Relaxed structures: Hf3V8Mo

One point defect at a time was put into Hf3V8Mo: V vacancy (site 2 of 4); Hf vacancy (next to 3 Hf, 1 Mo and 12 V). The perfect cell has 36 atoms. Its lattice was held, and the atoms relaxed.

Hf3V8Mo (Cm), relaxed in r2SCAN:
{"group": "Cm", "cell": {"a": 8.729, "b": 5.04, "c": 8.997, "beta": 108.87}, "sites": [["Hf", "2a", 0, 0, 0.9998], ["Hf", "2a", 0.3734, 0.5, 0.6203], ["Hf", "2a", 0.4963, 0, 0.4892], ["Mo", "2a", 0.3737, 0, 0.1209], ["V", "2a", 0.1841, 0, 0.5527], ["V", "2a", 0.1867, 0.5, 0.0597], ["V", "2a", 0.4349, 0.5, 0.3001], ["V", "2a", 0.4372, 0, 0.8155], ["V", "4b", 0.1826, 0.2478, 0.3002], ["V", "4b", 0.1891, 0.2483, 0.8153]]}

Hf3V8Mo (started in Cm), relaxed in PBEsol (doubtful: it relaxed to a cell whose proportions differ from the given one's by over 8%):
{"group": "R3m", "cell": {"a": 5.029, "c": 24.977}, "sites": [["Hf", "3a", 0, 0, 0.0001], ["Hf", "3a", 0, 0, 0.1265], ["Hf", "3a", 0, 0, 0.5037], ["Mo", "3a", 0, 0, 0.6267], ["V", "3a", 0, 0, 0.3133], ["V", "3a", 0, 0, 0.8157], ["V", "9b", 0.0021, 0.5011, 0.5663], ["V", "9b", 0.1677, 0.3354, 0.3951]]}

A neutral V vacancy (site 2 of 4) in Hf3V8Mo (Cm), 36-atom cell, relaxed in r2SCAN:
35
Lattice="0 -8.7287 0 -7.5593 4.3643 0 2.5198 -1.4548 -8.5133" pbc="T T T"
Hf -5.027 2.903 -8.512
V -2.545 -4.381 -8.004
V -5.038 0.03 -8.004
V 0.009 -0.005 -7.989
Mo -5.043 -2.886 -7.477
Mo -0.022 -2.918 -7.477
Mo -2.485 1.435 -7.475
V -3.788 -5.157 -5.977
V 1.251 -0.722 -5.989
V -4.988 1.495 -5.977
V 0.024 -7.247 -5.95
V -1.275 -5.134 -5.932
V 1.244 -5.021 -5.942
V -2.589 -2.931 -5.942
V -1.271 -0.762 -5.95
V -3.751 -0.693 -5.932
Hf -5.093 -2.875 -4.358
Hf -0.056 -2.881 -4.358
Hf -2.434 1.406 -4.334
V 0.003 -5.706 -3.815
V -2.616 -1.513 -3.815
Hf -2.537 -4.387 -3.235
Hf -5.028 0.026 -3.235
Hf -0.006 0.004 -3.235
V 0.018 -4.125 -1.652
V -3.977 -2.318 -1.652
V -6.397 -2.144 -1.577
V -1.342 -2.117 -1.577
V -3.548 2.048 -1.579
V -1.134 -6.498 -1.53
V -5.042 -4.537 -1.546
V -2.499 -0.134 -1.53
V -6.151 2.27 -1.546
Hf -2.526 -4.356 -0.008
Hf -5.05 0.001 -0.008

A neutral V vacancy (site 2 of 4) in Hf3V8Mo (Cm), 36-atom cell, relaxed in PBEsol (doubtful: it relaxed to a cell whose proportions differ from the given one's by over 8%):
35
Lattice="0 -8.7097 0 -7.5428 4.3548 0 2.5143 -1.4516 -8.3255" pbc="T T T"
Hf -5.02 2.898 -8.321
V -2.519 -4.359 -7.828
V -5.027 0.006 -7.828
V -0.002 0.001 -7.826
Mo -5.03 -2.906 -7.321
Mo 0.002 -2.901 -7.321
Mo -2.515 1.452 -7.34
V 0.018 -7.254 -5.823
V -3.798 -5.12 -5.788
V -1.269 -5.106 -5.817
V 1.248 -5.051 -5.82
V -2.545 -2.91 -5.82
V -3.755 -0.703 -5.817
V -1.251 -0.743 -5.823
V 1.283 -0.741 -5.793
V -5.008 1.495 -5.788
Hf -5.036 -2.866 -4.25
Hf -0.036 -2.915 -4.25
Hf -2.471 1.427 -4.241
V 0.002 -5.796 -3.71
V -2.523 -1.458 -3.71
Hf -2.5 -4.35 -3.166
Hf -5.026 -0.015 -3.166
Hf -0.018 0.01 -3.172
V -5.036 -4.402 -1.561
V 0.015 -4.313 -1.557
V -3.8 -2.211 -1.557
V -6.248 2.207 -1.561
V -3.764 2.173 -1.567
V -1.248 -6.522 -1.537
V -6.305 -2.188 -1.546
V -1.257 -2.156 -1.546
V -2.519 -0.013 -1.537
Hf -2.523 -4.357 -0.014
Hf -5.031 0.009 -0.014

A neutral Hf vacancy (next to 3 Hf, 1 Mo and 12 V) in Hf3V8Mo (Cm), 36-atom cell, relaxed in r2SCAN:
35
Lattice="0 -8.7287 0 -7.5593 4.3643 0 2.5198 -1.4548 -8.5133" pbc="T T T"
V -2.48 -4.336 -8.024
V -5.052 0.007 -8.002
V -0.004 -0.048 -8.024
Mo -0.007 -2.906 -7.587
Mo -2.515 -7.275 -7.476
Mo -5.036 -2.913 -7.476
V 1.326 -9.409 -6.014
V -1.267 -5.172 -6.014
V 1.255 -5.145 -6.014
V -2.553 -2.874 -6.01
V -1.307 -0.716 -6.01
V -4.996 1.486 -6.014
V -0.006 -7.305 -5.887
V -3.756 -5.071 -5.887
V -3.798 -0.717 -5.907
Hf -5.039 -2.904 -4.332
Hf -2.524 1.451 -4.332
V 0.001 -5.939 -3.768
V -4.936 -5.76 -3.768
V -2.625 -1.394 -3.762
Hf -2.486 -4.348 -3.227
Hf -5.072 0.019 -3.242
Hf 0.003 -0.038 -3.227
V -3.782 -2.244 -1.652
V -2.467 0.033 -1.652
V -1.288 -6.501 -1.622
V -5.093 -4.363 -1.622
V -6.264 -2.151 -1.631
V -3.789 2.136 -1.631
V -0.005 -4.449 -1.407
V -1.37 -2.118 -1.387
V -6.228 2.229 -1.407
Hf -2.555 -4.415 -0.007
Hf -7.533 -4.309 -0.007
Hf -5.021 -0.011 -0.03

A neutral Hf vacancy (next to 3 Hf, 1 Mo and 12 V) in Hf3V8Mo (Cm), 36-atom cell, relaxed in PBEsol (doubtful: it relaxed to a cell whose proportions differ from the given one's by over 8%):
35
Lattice="0 -8.7097 0 -7.5428 4.3548 0 2.5143 -1.4516 -8.3255" pbc="T T T"
V -2.485 -4.333 -7.846
V -5.039 0.006 -7.803
V -0.004 -0.036 -7.846
Mo -0.012 -2.896 -7.399
Mo -2.506 -7.26 -7.323
Mo -5.023 -2.909 -7.323
V 1.316 -9.426 -5.85
V 0 -7.314 -5.786
V -3.723 -5.053 -5.786
V -1.235 -5.136 -5.85
V 1.208 -5.098 -5.837
V -2.503 -2.855 -5.843
V -1.293 -0.759 -5.843
V -3.806 -0.706 -5.798
V -5.038 1.503 -5.837
Hf -5.024 -2.897 -4.262
Hf -2.518 1.444 -4.262
V 0.001 -5.97 -3.689
V -4.886 -5.726 -3.689
V -2.663 -1.366 -3.68
Hf -2.427 -4.308 -3.173
Hf 0.003 -0.099 -3.173
Hf -5.109 0.046 -3.178
V -1.272 -6.496 -1.595
V -5.067 -4.36 -1.595
V -6.256 -2.156 -1.599
V -3.78 -2.23 -1.616
V -2.473 0.034 -1.616
V -3.775 2.141 -1.599
V -0.006 -4.43 -1.395
V -1.364 -2.116 -1.353
V -6.223 2.22 -1.395
Hf -2.541 -4.4 -0.007
Hf -7.517 -4.309 -0.007
Hf -5.015 -0.008 -0.025
